Tetragonal V2Pd2AgSb4 from first principles

The starting structure is that of Ca2Pd3Sb4 (I4/mmm), with Ca replaced by V, and the Pd on one of its sites replaced by Ag.

Method
VASP relaxed the atoms and the lattice in PBE, with PBE PAW potentials (V_pv, Pd, Ag, Sb), a 520 eV cutoff, Gaussian smearing of 0.1 eV and 6×6×6 k-points along the computed cell's own vectors. The spins are collinear and spin–orbit coupling is left out, so no moment has an orbital part. An atom's moment is the part within a sphere round it, so the atoms' moments needn't add up to the cell's. In a test, such moments on V to Ni lay typically 0.2 to 0.4 μB from measured ordered moments. In a test, a search of spin orders like the one below ended with antiparallel spins for three in four known antiferromagnets, and with parallel ones for seven in eight ferromagnets.

Computing times, on virtual CPUs of a shared server
Method | k-points | Work | Runs | Total CPU time
PBE (VASP) | 6×6×6 | 1 cell of 18 atoms, relaxed | 10 | 9.8 h
A total includes any relaxation, mostly from another method's geometry, and further runs for band edges, spin states, other properties or references, whose cells and meshes can differ.

A machine-learned potential finds that the relaxed structure, once disturbed, distorts and gains about 152 meV per atom or more. The PBE formation energy is against the pure elements, each relaxed by the same method, and has no fitted corrections. In a test on known compounds, such values lay typically 0.05 eV per atom from measured enthalpies, and over 0.18 in one case of ten.

Results
Net spin moment of the 18-atom cell: PBE gives 0.00 μB
Formation energy: PBE gives 0.102 eV/atom
Volume: PBE gives 21.62 Å³ per atom

In PBE the state given has antiparallel spins that cancel, and no gap or one of under 0.1 eV. Its spins started with sizes of 2.5 μB on V. The crystal was first relaxed from a start with parallel spins, and two other patterns of signs were then tried at that geometry. The lower lay 37 meV per atom of V below the first state, so it was relaxed in its turn and is the one given. The first had parallel spins, with a net moment of 9.47 μB for this cell. An order that wasn't tried may lie lower. The relaxation kept the symmetry of the atoms and their starting spins. Any distortions of under 0.02 Å were then averaged out.

As the formation energy is positive, the crystal is unstable against its elements in this method.

Structure
The crystal is tetragonal (I4/mmm). Its 18-atom cell in JSON:
{"lattice_angstrom": [[0.0, -4.2857, 0.0], [-4.2857, 0.0, 0.0], [2.1429, -2.1429, -21.1902]], "species": ["V", "V", "V", "V", "Pd", "Pd", "Pd", "Pd", "Ag", "Ag", "Sb", "Sb", "Sb", "Sb", "Sb", "Sb", "Sb", "Sb"], "fractional": [[0.7975, 0.2025, 0.4049], [0.2025, 0.7975, 0.5951], [0.9376, 0.0624, 0.1249], [0.0624, 0.9376, 0.8751], [0.6492, 0.3508, 0.7017], [0.75, 0.75, 0.5], [0.25, 0.25, 0.5], [0.3508, 0.6492, 0.2983], [0.5, 0.0, 0.0], [0.0, 0.5, 0.0], [0.6096, 0.8904, 0.7807], [0.7101, 0.2899, 0.5799], [0.8904, 0.6096, 0.2193], [0.546, 0.454, 0.9079], [0.3904, 0.1096, 0.2193], [0.454, 0.546, 0.0921], [0.1096, 0.3904, 0.7807], [0.2899, 0.7101, 0.4201]]}

Spin moments in μB, in the same order of atoms:
PBE: 2.58 −2.57 −2.18 2.18 0.07 0.00 0.00 −0.07 0.00 0.00 −0.02 0.08 0.02 −0.08 0.02 0.08 −0.02 −0.08